Relaxed structures: CuGaS2

In CuGaS2, every Ga atom was replaced by Al, Sc or In. Each began in the structure of CuGaS2, and the atoms and the lattice relaxed within its symmetry.

CuAlS2 (Pmn21), relaxed in PBE:
{"group": "Pmn2_1", "cell": {"a": 3.802, "b": 7.5, "c": 5.322}, "sites": [["Al", "2a", 0, 0.8619, 0.8546], ["Cu", "2a", 0, 0.3743, 0.8977], ["S", "2a", 0, 0.123, 0.6164], ["S", "2a", 0, 0.6188, 0.6313]]}

CuScS2 (Pmn21), relaxed in PBE:
{"group": "Pmn2_1", "cell": {"a": 4.028, "b": 7.571, "c": 5.529}, "sites": [["Cu", "2a", 0, 0.3823, 0.8949], ["S", "2a", 0, 0.1269, 0.6372], ["S", "2a", 0, 0.6035, 0.5969], ["Sc", "2a", 0, 0.8433, 0.871]]}

CuScS2 (Pmn21), held on the lattice of CuGaS2, relaxed in PBE:
{"group": "Pmn2_1", "cell": {"a": 3.827, "b": 7.578, "c": 5.361}, "sites": [["Cu", "2a", 0, 0.3539, 0.8374], ["S", "2a", 0, 0.0787, 0.6555], ["S", "2a", 0, 0.5925, 0.5619], ["Sc", "2a", 0, 0.7783, 0.9452]]}
